Relaxed structures: La3AlO

In La3AlO, one O atom in 8 was replaced by N or S. All runs used one cell of 40 atoms, in which the atoms and the lattice relaxed.

La3AlO (Pm-3m), relaxed in r2SCAN+D3(BJ):
{"group": "Pm-3m", "cell": {"a": 5.011}, "sites": [["Al", "1a", 0, 0, 0], ["La", "3c", 0, 0.5, 0.5], ["O", "1b", 0.5, 0.5, 0.5]]}

N substituting for O in La3AlO (Pm-3m), 1 in 8, relaxed in r2SCAN:
{"group": "Pm-3m", "cell": {"a": 10.088}, "sites": [["Al", "8g", 0.2507, 0.2507, 0.2507], ["La", "6e", 0, 0, 0.2478], ["La", "6f", 0.2497, 0.5, 0.5], ["La", "12h", 0, 0.2497, 0.5], ["N", "1a", 0, 0, 0], ["O", "1b", 0.5, 0.5, 0.5], ["O", "3c", 0, 0.5, 0.5], ["O", "3d", 0, 0, 0.5]]}

N substituting for O in La3AlO (Pm-3m), 1 in 8, relaxed in PBEsol:
{"group": "Pm-3m", "cell": {"a": 9.943}, "sites": [["Al", "8g", 0.2506, 0.2506, 0.2506], ["La", "6e", 0, 0, 0.2481], ["La", "6f", 0.2499, 0.5, 0.5], ["La", "12h", 0, 0.2498, 0.5], ["N", "1a", 0, 0, 0], ["O", "1b", 0.5, 0.5, 0.5], ["O", "3c", 0, 0.5, 0.5], ["O", "3d", 0, 0, 0.5]]}

N substituting for O in La3AlO (Pm-3m), 1 in 8, relaxed in r2SCAN+D3(BJ):
{"group": "Pm-3m", "cell": {"a": 10.038}, "sites": [["Al", "8g", 0.2507, 0.2507, 0.2507], ["La", "6e", 0, 0, 0.2479], ["La", "6f", 0.2498, 0.5, 0.5], ["La", "12h", 0, 0.2497, 0.5], ["N", "1a", 0, 0, 0], ["O", "1b", 0.5, 0.5, 0.5], ["O", "3c", 0, 0.5, 0.5], ["O", "3d", 0, 0, 0.5]]}

S substituting for O in La3AlO (Pm-3m), 1 in 8, relaxed in r2SCAN:
{"group": "Pm-3m", "cell": {"a": 10.19}, "sites": [["Al", "8g", 0.2519, 0.2519, 0.2519], ["La", "6e", 0, 0, 0.2649], ["La", "6f", 0.2508, 0.5, 0.5], ["La", "12h", 0, 0.2529, 0.5], ["O", "1b", 0.5, 0.5, 0.5], ["O", "3c", 0, 0.5, 0.5], ["O", "3d", 0, 0, 0.5], ["S", "1a", 0, 0, 0]]}

S substituting for O in La3AlO (Pm-3m), 1 in 8, relaxed in PBEsol:
{"group": "Pm-3m", "cell": {"a": 10.045}, "sites": [["Al", "8g", 0.2516, 0.2516, 0.2516], ["La", "6e", 0, 0, 0.2648], ["La", "6f", 0.2509, 0.5, 0.5], ["La", "12h", 0, 0.253, 0.5], ["O", "1b", 0.5, 0.5, 0.5], ["O", "3c", 0, 0.5, 0.5], ["O", "3d", 0, 0, 0.5], ["S", "1a", 0, 0, 0]]}

S substituting for O in La3AlO (Pm-3m), 1 in 8, relaxed in r2SCAN+D3(BJ):
{"group": "Pm-3m", "cell": {"a": 10.14}, "sites": [["Al", "8g", 0.2518, 0.2518, 0.2518], ["La", "6e", 0, 0, 0.2647], ["La", "6f", 0.2507, 0.5, 0.5], ["La", "12h", 0, 0.2528, 0.5], ["O", "1b", 0.5, 0.5, 0.5], ["O", "3c", 0, 0.5, 0.5], ["O", "3d", 0, 0, 0.5], ["S", "1a", 0, 0, 0]]}
